Orthorhombic CsRbTl2BrCl5 from first principles

CsRbTl2BrCl5 was derived from Cs2Tl2BrCl5 (I4mm; itself made from CsTlCl3 by substitution) by replacing 50% of the Cs by Rb in an ordered pattern.

How was it computed?
Structure relaxed by PBEsol in the program VASP. Also run on that structure: the hybrid HSE06 (VASP). Relaxed separately: the machine-learned potential MACE-MPA-0.

Computing times, on virtual CPUs of a shared server
Method | k-points | One run
PBEsol (VASP) | 4×4×4 | 3.7 min on 1 CPU
r2SCAN (VASP) | 4×4×4 | 4.2 min on 4 CPUs
HSE06 (VASP) | 2×2×2 | 3.9 min on 4 CPUs
MACE-MPA-0 | n/a | under 1 s on 1 CPU
One run is the wall time to compute the 10-atom cell from scratch, at fixed geometry with those k-points, plus any analysis of its bands, orbitals and charges, which differs between methods.

A machine-learned potential finds that this structure, once disturbed, distorts and gains at least 11 meV per atom. Spin-orbit coupling is left out of the properties listed below, though the crystal holds Tl. The formation energy's elemental references include the Br2 molecule.

What does the calculation predict?
Property | PBEsol | HSE06 | MACE-MPA-0
Band gap (eV) | 0.64 | 1.33 | n/a
Formation energy (eV/atom) | −1.311 | n/a | −1.398
Volume per atom (Å³) | 34.68 | n/a | 37.74
Harmonic-mean electron mass (m_e) | 0.253 | n/a | n/a

In PBEsol the gap is indirect; the valence edge is mainly Cl p, Tl s and Br p; the conduction edge is mainly Tl s and Cl p.

What is known of its stability?
At 0 K, MACE-MPA-0 finds it unstable, with imaginary vibration at the zone centre (down to 33i cm⁻¹).

Where are the atoms?
data_CsRbTl2BrCl5
_symmetry_space_group_name_H-M 'Imm2'
_symmetry_Int_Tables_number 44
_cell_length_a 7.739
_cell_length_b 7.889
_cell_length_c 11.362
_cell_angle_alpha 90
_cell_angle_beta 90
_cell_angle_gamma 90
loop_
_atom_site_label
_atom_site_fract_x
_atom_site_fract_y
_atom_site_fract_z
Cl1 0.2403 0.2318 0.0166
Cl2 0 0 0.239
Br1 0 0 0.7682
Rb1 0.5 0 0.1975
Cs1 0 0.5 0.2288
Tl1 0 0 0.4923
Tl2 0 0 0.0076